Crystal record: KLi2LaI6 (R3)

KLi2LaI6 was modelled from KNa2LaI6 (R3) by replacing Na by Li.

Structure relaxed by PBEsol in the program VASP. Also run on that structure: the hybrid HSE06 (Quantum ESPRESSO). Relaxed separately: the machine-learned potential MACE-MPA-0.

Computing times, on virtual CPUs of a shared Intel Xeon server
Method | k-points | One run
PBEsol (VASP) | 4×4×4 | not given
HSE06 (Quantum ESPRESSO) | 2×2×2 | 13 min on 16 CPUs
MACE-MPA-0 | n/a | under 1 s on 1 CPU
One run is the wall time to compute the 10-atom cell from scratch, at fixed geometry with those k-points, plus any analysis of its bands, orbitals and charges, which differs between methods.

Spin-orbit coupling is left out of the properties listed below, though the crystal holds I. The formation energy's elemental references include the I2 molecule.

The crystal is trigonal (R3). Its primitive cell in extended XYZ format, in Å:
10
Lattice="3.9181 2.2621 6.9938 -3.9181 2.2621 6.9938 0 -4.5242 6.9938" pbc="T T T"
Li 0 0 16.951
Li 0 0 6.332
K 0 0 0.21
I -1.431 2.466 11.68
I 2.851 0.007 11.68
I -1.42 -2.472 11.68
I 1.597 -1.732 8.231
I -2.298 -0.517 8.231
I 0.701 2.249 8.231
La 0 0 10.321

At 0 K, PBEsol finds no imaginary vibration at the zone centre.

Property | Method and value
Band gap (eV) | PBEsol gives 3.14, HSE06 gives 4.49
Formation energy (eV/atom) | PBEsol gives −1.539, MACE-MPA-0 gives −1.520
Volume per atom (Å³) | PBEsol gives 37.19, MACE-MPA-0 gives 40.09
Bulk modulus (GPa) | PBEsol gives 14, MACE-MPA-0 gives 13
Shear modulus (GPa) | PBEsol gives 5, MACE-MPA-0 gives 4
Debye temperature from elasticity (K) | PBEsol gives 113, MACE-MPA-0 gives 101

In PBEsol the gap is direct; the valence edge is mainly I p; the conduction edge is mainly La f. Local-orbital BLYP+D3(BJ) in the program SIESTA disagrees on the formation energy, giving −1.949 eV/atom.